Relaxed structures: HfTiMn2Cu8Ga4

In HfTiMn2Cu8Ga4, every Hf atom was replaced by Sc or Zr. Each began in the structure of HfTiMn2Cu8Ga4, and the atoms and the lattice relaxed within its symmetry.

ScTiMn2Cu8Ga4 (I4/mmm), spin-polarized, relaxed in PBEsol (VASP):
{"group": "I4/mmm", "cell": {"a": 5.969, "c": 11.801}, "sites": [["Cu", "16m", 0.2433, 0.2433, 0.3702], ["Ga", "4c", 0, 0.5, 0], ["Ga", "4e", 0, 0, 0.2463], ["Mn", "4d", 0, 0.5, 0.25], ["Sc", "2a", 0, 0, 0], ["Ti", "2b", 0, 0, 0.5]]}

ZrTiMn2Cu8Ga4 (I4/mmm), spin-polarized, relaxed in PBEsol (VASP):
{"group": "I4/mmm", "cell": {"a": 5.911, "c": 12.161}, "sites": [["Cu", "16m", 0.2402, 0.2402, 0.3684], ["Ga", "4c", 0, 0.5, 0], ["Ga", "4e", 0, 0, 0.2435], ["Mn", "4d", 0, 0.5, 0.25], ["Ti", "2b", 0, 0, 0.5], ["Zr", "2a", 0, 0, 0]]}
